Orthorhombic SrAg2AlGe from first principles

SrAg2AlGe was built from SrAg2GaGe (Imm2) by replacing Ga by Al.

The DFT code relaxed the cell in r2SCAN, with the DFT code's soft PAW datasets, plane waves to 500 eV, Gaussian smearing of 0.1 eV. A copy was also relaxed with PBEsol and the machine-learned potential PET-OMat-S.

Computing times, on virtual CPUs of a shared Intel Xeon server
Method | k-points | One run
r2SCAN | 9×9×9 | 3.1 min on 2 CPUs
PBEsol | 9×9×9 | 2.9 min on 1 CPU
r2SCAN+SOC | 9×9×9 | 6.2 min on 2 CPUs
HISS | 7×7×7 | 3.9 min on 4 CPUs
PET-OMat-S | n/a | under 1 s on 1 CPU
One run is the wall time to compute the 5-atom cell from scratch, at fixed geometry with those k-points, plus any analysis of its bands, orbitals and charges, which differs between methods.

The density of states is a broadened average over interpolated bands, and can be 20% or more from the value at the Fermi level itself.

{"space_group": "Imm2 (No. 44)", "abc_angstrom": [4.209, 4.44, 11.626], "angles": [90, 90, 90], "sites": [["Al", "2b", 0.5, 0, 0.2531], ["Ge", "2a", 0, 0, 0.3873], ["Sr", "2a", 0, 0, 0.9982], ["Ag", "2a", 0, 0, 0.6129], ["Ag", "2b", 0, 0.5, 0.2668]]}

At 0 K, r2SCAN finds no imaginary vibration at the zone centre.

Property | Method and value
Formation energy (eV/atom) | r2SCAN gives −0.338, PBEsol gives −0.343, PET-OMat-S gives −0.325
Volume per atom (Å³) | r2SCAN gives 21.72, PBEsol gives 21.07, PET-OMat-S gives 22.23
Bulk modulus (GPa) | PBEsol gives 70, PET-OMat-S gives 57
Density of states at E_F (states/eV per atom) | r2SCAN gives 0.38, PBEsol gives 0.41
Shear modulus (GPa) | PBEsol gives 27, PET-OMat-S gives 23
Debye temperature from elasticity (K) | PBEsol gives 251, PET-OMat-S gives 233
Highest phonon at Γ (cm⁻¹) | r2SCAN gives 267, PBEsol gives 262, PET-OMat-S gives 236

It has no band gap in r2SCAN. It has none in HISS either.